Relaxed structures: MnSi

Films of MnSi with (001) faces were cut to different thicknesses. Each has the bulk's composition, and bare surfaces. The in-plane lattice was held at the bulk's, and all atoms relaxed.

MnSi (P213), spin-polarized, relaxed in LDA (VASP):
{"group": "P2_13", "cell": {"a": 4.435}, "sites": [["Mn", "4a", 0.1375, 0.8625, 0.3625], ["Si", "4a", 0.1546, 0.6546, 0.8454]]}

The (001) surface of MnSi (P213), 4.4 Å film, spin-polarized, relaxed in LDA (VASP):
8
Lattice="4.4346 0 0 0 4.4346 0 0 0 16.219" pbc="T T F"
Mn 1.58 1.742 6.657
Si 0.661 3.965 6.665
Si 3.767 1.56 7.272
Mn 2.861 3.819 7.469
Mn 0.643 2.833 8.75
Si 1.549 0.657 8.947
Mn 3.798 0.475 9.562
Si 2.879 2.687 9.554

The (001) surface of MnSi (P213), 6.7 Å film, spin-polarized, relaxed in LDA (VASP):
12
Lattice="4.4346 0 0 0 4.4346 0 0 0 18.4375" pbc="T T F"
Mn 1.593 1.698 6.637
Si 0.653 3.903 6.631
Si 3.761 1.48 7.328
Mn 2.858 3.759 7.459
Mn 0.599 2.776 8.732
Si 1.555 0.61 8.846
Si 2.88 2.827 9.592
Mn 3.836 0.558 9.706
Mn 1.577 1.542 10.978
Si 0.674 3.697 11.11
Si 3.781 1.686 11.806
Mn 2.842 3.916 11.8

The (001) surface of MnSi (P213), 8.9 Å film, spin-polarized, relaxed in LDA (VASP):
16
Lattice="4.4346 0 0 0 4.4346 0 0 0 20.656" pbc="T T F"
Mn 1.593 1.729 6.616
Si 0.666 3.936 6.623
Si 3.758 1.515 7.329
Mn 2.867 3.788 7.476
Mn 0.593 2.811 8.72
Si 1.55 0.661 8.833
Si 2.888 2.896 9.632
Mn 3.823 0.616 9.697
Mn 1.606 1.601 10.959
Si 0.671 3.756 11.024
Si 3.768 1.556 11.823
Mn 2.811 3.841 11.936
Mn 0.65 2.864 13.18
Si 1.54 0.702 13.327
Mn 3.81 0.489 14.04
Si 2.883 2.716 14.033
